Relaxed structures: Hf2Zr2O

In Hf2Zr2O, every Zr atom was replaced by Ti or Sn. Each began in the structure of Hf2Zr2O, and the atoms and the lattice relaxed within its symmetry.

Hf2Zr2O (P-3m1), relaxed in r2SCAN (our DFT code):
{"group": "P-3m1", "cell": {"a": 3.223, "c": 10.418}, "sites": [["Hf", "2d", "1/3", "2/3", 0.1311], ["O", "1a", 0, 0, 0], ["Zr", "2d", "1/3", "2/3", 0.6314]]}

Hf2Zr2O (P-3m1), relaxed in PBEsol (our DFT code):
{"group": "P-3m1", "cell": {"a": 3.198, "c": 10.28}, "sites": [["Hf", "2d", "1/3", "2/3", 0.129], ["O", "1a", 0, 0, 0], ["Zr", "2d", "1/3", "2/3", 0.63]]}

Hf2Zr2O (P-3m1), relaxed in LDA (GPAW):
{"group": "P-3m1", "cell": {"a": 3.164, "c": 10.178}, "sites": [["Hf", "2d", "1/3", "2/3", 0.1283], ["O", "1a", 0, 0, 0], ["Zr", "2d", "1/3", "2/3", 0.6296]]}

Hf2Zr2O (P-3m1), relaxed in r2SCAN-L (VASP):
{"group": "P-3m1", "cell": {"a": 3.222, "c": 10.401}, "sites": [["Hf", "2d", "1/3", "2/3", 0.1304], ["O", "1a", 0, 0, 0], ["Zr", "2d", "1/3", "2/3", 0.6312]]}

Hf2Zr2O (P-3m1), relaxed in TPSS (VASP):
{"group": "P-3m1", "cell": {"a": 3.217, "c": 10.331}, "sites": [["Hf", "2d", "1/3", "2/3", 0.1289], ["O", "1a", 0, 0, 0], ["Zr", "2d", "1/3", "2/3", 0.6304]]}

Hf2Zr2O (P-3m1), relaxed in HISS (our DFT code):
{"group": "P-3m1", "cell": {"a": 3.231, "c": 10.394}, "sites": [["Hf", "2d", "1/3", "2/3", 0.1327], ["O", "1a", 0, 0, 0], ["Zr", "2d", "1/3", "2/3", 0.6322]]}

Hf2Zr2O (P-3m1), relaxed in HSE06 (our DFT code):
{"group": "P-3m1", "cell": {"a": 3.232, "c": 10.391}, "sites": [["Hf", "2d", "1/3", "2/3", 0.1319], ["O", "1a", 0, 0, 0], ["Zr", "2d", "1/3", "2/3", 0.6318]]}

Hf2Ti2O (P-3m1), relaxed in PBEsol (our DFT code):
{"group": "P-3m1", "cell": {"a": 3.095, "c": 9.688}, "sites": [["Hf", "2d", "1/3", "2/3", 0.147], ["O", "1a", 0, 0, 0], ["Ti", "2d", "1/3", "2/3", 0.6157]]}

Hf2Ti2O (P-3m1), relaxed in LDA (GPAW):
{"group": "P-3m1", "cell": {"a": 3.064, "c": 9.568}, "sites": [["Hf", "2d", "1/3", "2/3", 0.147], ["O", "1a", 0, 0, 0], ["Ti", "2d", "1/3", "2/3", 0.6147]]}

Hf2Ti2O (P-3m1), relaxed in r2SCAN-L (VASP):
{"group": "P-3m1", "cell": {"a": 3.105, "c": 9.825}, "sites": [["Hf", "2d", "1/3", "2/3", 0.1479], ["O", "1a", 0, 0, 0], ["Ti", "2d", "1/3", "2/3", 0.6171]]}

Hf2Ti2O (P-3m1), relaxed in TPSS (VASP):
{"group": "P-3m1", "cell": {"a": 3.104, "c": 9.732}, "sites": [["Hf", "2d", "1/3", "2/3", 0.1468], ["O", "1a", 0, 0, 0], ["Ti", "2d", "1/3", "2/3", 0.616]]}

Hf2Ti2O (P-3m1), relaxed in HISS (our DFT code):
{"group": "P-3m1", "cell": {"a": 3.099, "c": 9.81}, "sites": [["Hf", "2d", "1/3", "2/3", 0.1485], ["O", "1a", 0, 0, 0], ["Ti", "2d", "1/3", "2/3", 0.6191]]}

Hf2Ti2O (P-3m1), relaxed in HSE06 (our DFT code):
{"group": "P-3m1", "cell": {"a": 3.11, "c": 9.816}, "sites": [["Hf", "2d", "1/3", "2/3", 0.148], ["O", "1a", 0, 0, 0], ["Ti", "2d", "1/3", "2/3", 0.6186]]}

Hf2Sn2O (P-3m1), unstable to distortion according to a learned potential, relaxed in PBEsol (our DFT code):
{"group": "P-3m1", "cell": {"a": 3.269, "c": 10.444}, "sites": [["Hf", "2d", "1/3", "2/3", 0.1191], ["O", "1a", 0, 0, 0], ["Sn", "2d", "1/3", "2/3", 0.6476]]}

Hf2Sn2O (P-3m1), unstable to distortion according to a learned potential, relaxed in LDA (GPAW):
{"group": "P-3m1", "cell": {"a": 3.232, "c": 10.359}, "sites": [["Hf", "2d", "1/3", "2/3", 0.119], ["O", "1a", 0, 0, 0], ["Sn", "2d", "1/3", "2/3", 0.6479]]}

Hf2Sn2O (P-3m1), unstable to distortion according to a learned potential, relaxed in r2SCAN-L (VASP):
{"group": "P-3m1", "cell": {"a": 3.285, "c": 10.896}, "sites": [["Hf", "2d", "1/3", "2/3", 0.1157], ["O", "1a", 0, 0, 0], ["Sn", "2d", "1/3", "2/3", 0.6595]]}

Hf2Sn2O (P-3m1), unstable to distortion according to a learned potential, relaxed in TPSS (VASP):
{"group": "P-3m1", "cell": {"a": 3.282, "c": 10.538}, "sites": [["Hf", "2d", "1/3", "2/3", 0.1188], ["O", "1a", 0, 0, 0], ["Sn", "2d", "1/3", "2/3", 0.6482]]}

Hf2Sn2O (P-3m1), unstable to distortion according to a learned potential, relaxed in HISS (our DFT code):
{"group": "P-3m1", "cell": {"a": 3.249, "c": 10.832}, "sites": [["Hf", "2d", "1/3", "2/3", 0.1187], ["O", "1a", 0, 0, 0], ["Sn", "2d", "1/3", "2/3", 0.6538]]}

Hf2Sn2O (P-3m1), unstable to distortion according to a learned potential, relaxed in HSE06 (our DFT code):
{"group": "P-3m1", "cell": {"a": 3.265, "c": 10.801}, "sites": [["Hf", "2d", "1/3", "2/3", 0.1181], ["O", "1a", 0, 0, 0], ["Sn", "2d", "1/3", "2/3", 0.6527]]}

Hf2Ti2O (P-3m1), held on the lattice of Hf2Zr2O, relaxed in r2SCAN (our DFT code):
{"group": "P-3m1", "cell": {"a": 3.223, "c": 10.419}, "sites": [["Hf", "2d", "1/3", "2/3", 0.1438], ["O", "1a", 0, 0, 0], ["Ti", "2d", "1/3", "2/3", 0.6285]]}

Hf2Ti2O (P-3m1), held on the lattice of Hf2Zr2O, relaxed in PBEsol (our DFT code):
{"group": "P-3m1", "cell": {"a": 3.198, "c": 10.28}, "sites": [["Hf", "2d", "1/3", "2/3", 0.1418], ["O", "1a", 0, 0, 0], ["Ti", "2d", "1/3", "2/3", 0.6266]]}

Hf2Ti2O (P-3m1), held on the lattice of Hf2Zr2O, relaxed in LDA (GPAW):
{"group": "P-3m1", "cell": {"a": 3.164, "c": 10.18}, "sites": [["Hf", "2d", "1/3", "2/3", 0.1408], ["O", "1a", 0, 0, 0], ["Ti", "2d", "1/3", "2/3", 0.6258]]}

Hf2Ti2O (P-3m1), held on the lattice of Hf2Zr2O, relaxed in r2SCAN-L (VASP):
{"group": "P-3m1", "cell": {"a": 3.222, "c": 10.401}, "sites": [["Hf", "2d", "1/3", "2/3", 0.1437], ["O", "1a", 0, 0, 0], ["Ti", "2d", "1/3", "2/3", 0.6271]]}

Hf2Ti2O (P-3m1), held on the lattice of Hf2Zr2O, relaxed in TPSS (VASP):
{"group": "P-3m1", "cell": {"a": 3.217, "c": 10.332}, "sites": [["Hf", "2d", "1/3", "2/3", 0.1412], ["O", "1a", 0, 0, 0], ["Ti", "2d", "1/3", "2/3", 0.6272]]}

Hf2Ti2O (P-3m1), held on the lattice of Hf2Zr2O, relaxed in HISS (our DFT code):
{"group": "P-3m1", "cell": {"a": 3.231, "c": 10.393}, "sites": [["Hf", "2d", "1/3", "2/3", 0.1446], ["O", "1a", 0, 0, 0], ["Ti", "2d", "1/3", "2/3", 0.6316]]}

Hf2Ti2O (P-3m1), held on the lattice of Hf2Zr2O, relaxed in HSE06 (our DFT code):
{"group": "P-3m1", "cell": {"a": 3.232, "c": 10.391}, "sites": [["Hf", "2d", "1/3", "2/3", 0.1441], ["O", "1a", 0, 0, 0], ["Ti", "2d", "1/3", "2/3", 0.6303]]}
